Crystal record: Ca2HfZrTe6 (P21/c)

This crystal was modelled from BaHfTe3 (Pnma; itself made from BaZrS3 by substitution) by replacing Ba by Ca, then replacing 50% of the Hf by Zr in an ordered pattern.

Method
PBEsol: plane-wave DFT (Quantum ESPRESSO), gave the structure
HSE06: hybrid DFT (VASP), at the PBEsol geometry
PET-MAD-S 1.6: machine-learned potential, relaxed for itself

Computing times, on virtual CPUs of a shared server
Method | k-points | One run
PBEsol (Quantum ESPRESSO) | 3×2×3 | 4.2 min on 8 CPUs
r2SCAN (VASP) | 3×2×3 | not given
HSE06 (VASP) | 2×1×2 | not given
PET-MAD-S 1.6 | n/a | under 1 s on 1 CPU
One run is the wall time to compute the 20-atom cell from scratch, at fixed geometry with those k-points, plus any analysis of its bands, orbitals and charges, which differs between methods.

Spin-orbit coupling is left out of the properties listed below, though the crystal holds Te.

Structure
The crystal is monoclinic (P21/c). Its primitive cell in POSCAR format:
Ca2HfZrTe6
1.0
7.8092 0 0
0 10.6361 0.0024
0 0.0016 7.1557
Te Ca Zr Hf
12 4 2 2
Direct
0.9766 0.2507 0.6438
0.5234 0.7507 0.1438
0.4766 0.2493 0.8562
0.0234 0.7493 0.3562
0.1772 0.9351 0.8379
0.3244 0.0654 0.3369
0.6772 0.5649 0.6621
0.8244 0.4346 0.1631
0.8228 0.0649 0.1621
0.6756 0.9346 0.6631
0.3228 0.4351 0.3379
0.1756 0.5654 0.8369
0.1226 0.2495 0.0519
0.3774 0.7495 0.5519
0.6226 0.2505 0.4481
0.8774 0.7505 0.9481
0 0 0.5
0.5 0.5 0
0.5 0 0
0 0.5 0.5

Properties
Band gap (eV): PBEsol gives 0.12, HSE06 gives 0.57
Formation energy (eV/atom): PBEsol gives −1.080, PET-MAD-S 1.6 gives −1.293
Volume per atom (Å³): PBEsol gives 29.72, PET-MAD-S 1.6 gives 31.14
Bulk modulus (GPa): PET-MAD-S 1.6 gives 44

The PBEsol gap is so narrow that the bands may be crossed or inverted.

Stability
At 0 K, PET-MAD-S 1.6 finds no imaginary vibration in a supercell of 80 atoms.